Relaxed structures: Pb3S2Se

Shear strain was applied to Pb3S2Se between [001] and [010]. The strain is the decrease of the right angle between them, in hundredths of a radian. Indices refer to the conventional cell of the ordered crystal (C2/m). On the cubic axes of the simpler crystal in which S and Se aren't told apart, [001] is of the type <100> and [010] is of the type <110>. Only the atoms relaxed in the strained cells.

Pb3S2Se (C2/m), +1.5% shear strain between [001] and [010], relaxed in PBE (Quantum ESPRESSO):
{"group": "P-1", "cell": {"a": 4.291, "b": 7.421, "c": 11.357, "alpha": 96.41, "beta": 100.19, "gamma": 106.44}, "sites": [["Pb", "1a", 0, 0, 0], ["Pb", "1h", 0.5, 0.5, 0.5], ["Pb", "2i", 0.1646, 0.5071, 0.8244], ["Pb", "2i", 0.3289, 0.9984, 0.662], ["S", "2i", 0.0823, 0.7471, 0.4177], ["S", "2i", 0.248, 0.2425, 0.2533], ["Se", "2i", 0.4152, 0.7446, 0.0854]]}

Pb3S2Se (C2/m), +3% shear strain between [001] and [010], relaxed in PBE (Quantum ESPRESSO):
{"group": "P-1", "cell": {"a": 4.292, "b": 7.408, "c": 11.331, "alpha": 96.7, "beta": 99.51, "gamma": 106.1}, "sites": [["Pb", "1a", 0, 0, 0], ["Pb", "1h", 0.5, 0.5, 0.5], ["Pb", "2i", 0.1635, 0.5071, 0.8244], ["Pb", "2i", 0.3277, 0.9983, 0.662], ["S", "2i", 0.0822, 0.7471, 0.4177], ["S", "2i", 0.248, 0.2425, 0.2533], ["Se", "2i", 0.4154, 0.7447, 0.0855]]}

Pb3S2Se (C2/m), +4.5% shear strain between [001] and [010], relaxed in PBE (Quantum ESPRESSO):
{"group": "P-1", "cell": {"a": 4.292, "b": 7.395, "c": 11.307, "alpha": 96.99, "beta": 98.83, "gamma": 105.77}, "sites": [["Pb", "1a", 0, 0, 0], ["Pb", "1h", 0.5, 0.5, 0.5], ["Pb", "2i", 0.1624, 0.507, 0.8243], ["Pb", "2i", 0.3264, 0.9983, 0.662], ["S", "2i", 0.0821, 0.747, 0.4177], ["S", "2i", 0.248, 0.2424, 0.2533], ["Se", "2i", 0.4156, 0.7447, 0.0855]]}
